Relaxed structures: YGaAlN3

A uniaxial stress strained YGaAlN3 along [010]. Positive strain is tensile. Indices refer to the conventional cell of the ordered crystal (P21). The atoms and the rest of the lattice relaxed, so that the only stress is the imposed one.

YGaAlN3 (P21), +0.8% uniaxial strain along [010], relaxed in PBE (VASP):
{"group": "P2_1", "cell": {"a": 5.841, "b": 5.266, "c": 5.896, "beta": 119.69}, "sites": [["Al", "2a", 0.3426, 0.9908, 0.3497], ["Ga", "2a", 0.0095, 0.4902, 0.3473], ["N", "2a", 0.0534, 0.8626, 0.3765], ["N", "2a", 0.304, 0.9234, 0.01], ["N", "2a", 0.3391, 0.3497, 0.3846], ["Y", "2a", 0.311, 0.4713, 0.0019]]}

YGaAlN3 (P21), +1.6% uniaxial strain along [010], relaxed in PBE (VASP):
{"group": "P2_1", "cell": {"a": 5.827, "b": 5.307, "c": 5.883, "beta": 119.68}, "sites": [["Al", "2a", 0.0069, 0.5088, 0.3495], ["Ga", "2a", 0.338, 0.0092, 0.3473], ["N", "2a", 0.0455, 0.1517, 0.3847], ["N", "2a", 0.2942, 0.0776, 0.9902], ["N", "2a", 0.323, 0.6386, 0.3761], ["Y", "2a", 0.309, 0.5261, 0.9977]]}

YGaAlN3 (P21), +2.4% uniaxial strain along [010], relaxed in PBE (VASP):
{"group": "P2_1", "cell": {"a": 5.814, "b": 5.349, "c": 5.869, "beta": 119.64}, "sites": [["Al", "2a", 0.0066, 0.5085, 0.3491], ["Ga", "2a", 0.3382, 0.0086, 0.3474], ["N", "2a", 0.0455, 0.1532, 0.3848], ["N", "2a", 0.2945, 0.0786, 0.9904], ["N", "2a", 0.3229, 0.6397, 0.3755], ["Y", "2a", 0.3087, 0.5234, 0.9971]]}

YGaAlN3 (P21), +2.4% uniaxial strain along [010], other dimensions held, relaxed in PBE (VASP):
{"group": "P2_1", "cell": {"a": 5.855, "b": 5.349, "c": 5.907, "beta": 119.68}, "sites": [["Al", "2a", 0.3422, 0.9914, 0.3493], ["Ga", "2a", 0.0097, 0.4911, 0.3474], ["N", "2a", 0.0523, 0.8613, 0.3754], ["N", "2a", 0.3041, 0.9213, 0.0098], ["N", "2a", 0.3397, 0.348, 0.3844], ["Y", "2a", 0.3118, 0.4749, 0.0024]]}
